Relaxed structures: WGeSi

Biaxial strain was applied to WGeSi in the (001) plane. Positive strain is tensile. Indices refer to the conventional cell of the ordered crystal (Cm). On the tetragonal axes of the simpler crystal in which Si and Ge aren't told apart, (001) is of the type {103}. The atoms and the rest of the lattice relaxed, so that the only stress is the imposed one.

WGeSi (Cm), -1% biaxial strain in the (001) plane, relaxed in PBE (GPAW):
{"group": "Cm", "cell": {"a": 12.627, "b": 3.255, "c": 8.064, "beta": 128.86}, "sites": [["Ge", "2a", 0.17, 0.5, 0.0062], ["Ge", "2a", 0.4971, 0.5, 0.6638], ["Ge", "2a", 0.4997, 0.5, 0.3318], ["Si", "2a", 0.1699, 0.5, 0.3352], ["Si", "2a", 0.3302, 0, 0.6678], ["Si", "2a", 0.3333, 0, 0.9916], ["W", "2a", 0.1707, 0.5, 0.668], ["W", "2a", 0.3311, 0, 0.335], ["W", "2a", 0.4981, 0.5, 0.0007]]}

WGeSi (Cm), +1% biaxial strain in the (001) plane, relaxed in PBE (GPAW):
{"group": "Cm", "cell": {"a": 12.714, "b": 3.321, "c": 8.086, "beta": 128.72}, "sites": [["Ge", "2a", 0.1698, 0.5, 0.3335], ["Ge", "2a", 0.497, 0.5, 0.3305], ["Ge", "2a", 0.4996, 0.5, 0.6668], ["Si", "2a", 0.1701, 0.5, 0.0055], ["Si", "2a", 0.3297, 0, 0.9916], ["Si", "2a", 0.3338, 0, 0.676], ["W", "2a", 0.1712, 0.5, 0.6743], ["W", "2a", 0.3309, 0, 0.3267], ["W", "2a", 0.498, 0.5, 0.9952]]}

WGeSi (Cm), +2% biaxial strain in the (001) plane, relaxed in PBE (GPAW):
{"group": "Cm", "cell": {"a": 12.669, "b": 3.353, "c": 8.101, "beta": 128.18}, "sites": [["Ge", "2a", 0.0003, 0, 0.3334], ["Ge", "2a", 0.0033, 0, 0.6697], ["Ge", "2a", 0.3302, 0, 0.6664], ["Si", "2a", 0.1661, 0.5, 0.3237], ["Si", "2a", 0.1704, 0.5, 0.0089], ["Si", "2a", 0.3299, 0, 0.9941], ["W", "2a", 0.0021, 0, 0.005], ["W", "2a", 0.1693, 0.5, 0.6736], ["W", "2a", 0.3286, 0, 0.3252]]}

WGeSi (Cm), +2% biaxial strain in the (001) plane, other dimensions held, relaxed in PBE (GPAW):
{"group": "Cm", "cell": {"a": 12.769, "b": 3.353, "c": 8.139, "beta": 128.5}, "sites": [["Ge", "2a", 0.0003, 0, 0.3335], ["Ge", "2a", 0.0032, 0, 0.6695], ["Ge", "2a", 0.33, 0, 0.6666], ["Si", "2a", 0.1662, 0.5, 0.3233], ["Si", "2a", 0.1704, 0.5, 0.009], ["Si", "2a", 0.3298, 0, 0.994], ["W", "2a", 0.0021, 0, 0.0051], ["W", "2a", 0.1693, 0.5, 0.6738], ["W", "2a", 0.3286, 0, 0.3252]]}
